Crystal record: CaZrPt2Sn (I-4m2)

This crystal was built from CaTiPt2Al (I-4m2) by replacing Al by Sn, then replacing Ti by Zr.

r2SCAN: meta-GGA DFT, gave the structure
HSE06: hybrid DFT, relaxed for itself
PBEsol: plane-wave DFT, relaxed for itself
PET-OMat-S: machine-learned potential, relaxed for itself

Computing times, on virtual CPUs of a shared AMD EPYC server
Method | k-points | One run
r2SCAN | 9×9×9 | 62 s on 1 CPU
PBEsol | 9×9×9 | 42 s on 1 CPU
r2SCAN+SOC | 9×9×9 | 1.8 min on 1 CPU
HSE06 | 7×7×7 | 62 s on 4 CPUs
PET-OMat-S | n/a | under 1 s on 1 CPU
One run is the wall time to compute the 5-atom cell from scratch, at fixed geometry with those k-points, plus any analysis of its bands, orbitals and charges, which differs between methods.

HSE06 tends to make a metal's bands too wide and its moments too large, so a GGA is often nearer to measurement. The density of states is a broadened average over interpolated bands, and can be 20% or more from the value at the Fermi level itself.

Property | Method and value
Formation energy (eV/atom) | r2SCAN gives −0.943, HSE06 gives −0.957, PBEsol gives −0.858, PET-OMat-S gives −0.846
Volume per atom (Å³) | r2SCAN gives 22.10, HSE06 gives 22.03, PBEsol gives 21.65, PET-OMat-S gives 22.56
Bulk modulus (GPa) | HSE06 gives 114, PBEsol gives 117, PET-OMat-S gives 101
Density of states at E_F (states/eV per atom) | r2SCAN gives 0.57, HSE06 gives 0.50, PBEsol gives 0.60
Shear modulus (GPa) | PBEsol gives 29, PET-OMat-S gives 22
Debye temperature from elasticity (K) | PBEsol gives 206, PET-OMat-S gives 183
Highest phonon at Γ (cm⁻¹) | r2SCAN gives 215, HSE06 gives 216, PBEsol gives 218, PET-OMat-S gives 197

It has no band gap in r2SCAN. It has none in HSE06 either.

At 0 K, r2SCAN finds no imaginary vibration at the zone centre.

The crystal is tetragonal (I-4m2). Its primitive cell in extended XYZ format, in Å:
5
Lattice="0 -4.3097 0 -4.3097 0 0 2.1549 -2.1549 -5.9484" pbc="T T T"
Sn -2.155 -4.31 -2.974
Ca 0 0 0
Zr 0 -2.155 -2.974
Pt -2.155 -2.155 -1.279
Pt 0 -4.31 -4.669